Magnetic moments of BiSbCrO5 (P-1)

The starting structure is that of NiBiAsO5 (P-1), with Ni replaced by Cr, and As replaced by Sb.

VASP relaxed the atoms and the lattice in PBE+U, with PBE PAW potentials (O, Cr_pv, Sb, Bi), a 520 eV cutoff, Gaussian smearing of 0.05 eV, U = 3.7 eV on Cr d and 5×4×4 k-points along the computed cell's own vectors. r2SCAN was run once at that geometry, with no U, from the same starting spins. Its potential for Cr has the 3p shell in the core. The spins are collinear and spin–orbit coupling is left out, so no moment has an orbital part. An atom's moment is the part within a sphere round it, so the atoms' moments needn't add up to the cell's. In a test, such moments on V to Ni lay typically 0.2 to 0.4 μB from measured ordered moments. In a test, a search of spin orders like the one below ended with antiparallel spins for three in four known antiferromagnets, and with parallel ones for seven in eight ferromagnets.

Computing times, on virtual CPUs of a shared Intel Xeon server
Method | k-points | Work | Runs | Total CPU time
PBE+U (VASP) | 5×4×4 | 1 cell of 16 atoms, relaxed | 4 | 58 min
r2SCAN (VASP) | 5×4×4 | 1 cell of 16 atoms, fixed geometry | 1 | 37 min
A total includes any relaxation, mostly from another method's geometry, and further runs for band edges, spin states, other properties or references, whose cells and meshes can differ.

The atoms moved far, or the cell changed much in shape, as it relaxed. So its bonds may not be those of the starting structure. The PBE+U formation energy is against the pure elements, each relaxed by the same method but with no U on Cr. It includes the fitted corrections of Wang et al. (2021) that the Materials Project uses: −0.687 eV for each O and −1.999 eV for each Cr. In a test on known compounds, such values lay typically 0.05 eV per atom from measured enthalpies, and over 0.18 in one case of ten. It doesn't show whether the crystal is stable against other compounds.

Property | Method and value
Net spin moment of the 16-atom cell | PBE+U gives 6.00 μB, r2SCAN gives 6.00 μB
Formation energy | PBE+U gives −1.855 eV/atom
Volume | PBE+U gives 14.33 Å³ per atom

In PBE+U the state given has parallel spins, and a gap at the computed k-points. Its spins started with sizes of 4 μB on Cr. The crystal was first relaxed from a start with parallel spins, and one other pattern of signs was then tried at that geometry. The first state is the one given. The other had antiparallel spins that cancel, and lay 1 meV per atom of Cr above it. So small a difference leaves the true order open. The relaxation kept the symmetry of the atoms and their starting spins. Any distortions of under 0.02 Å were then averaged out.

The crystal is triclinic, P-1 (No. 2), with a = 5.297 Å, b = 6.689 Å, c = 7.665 Å, α = 65.1°, β = 70.0°, γ = 74.8°. These and the sites are of the conventional cell, and the computed one has 16 atoms.

Element | Site | Position | Spin moment in PBE+U (μB) | Spin moment in r2SCAN (μB)
O | 2i | 0.2370, 0.4472, 0.0433 | −0.03 | −0.02
O | 2i | 0.8560, 0.1159, 0.1891 | −0.02 | 0.00
O | 2i | 0.4515, 0.4133, 0.3481 | −0.01 | 0.00
O | 2i | 0.1440, 0.3052, 0.7598 | −0.01 | 0.00
O | 2i | 0.0787, 0.7704, 0.5038 | 0.00 | 0.01
Cr | 2i | 0.8522, 0.3941, 0.2293 | 2.92 | 2.85
Sb | 2i | 0.2606, 0.1574, 0.5621 | 0.02 | 0.03
Bi | 2i | 0.3068, 0.7229, 0.0975 | 0.02 | 0.03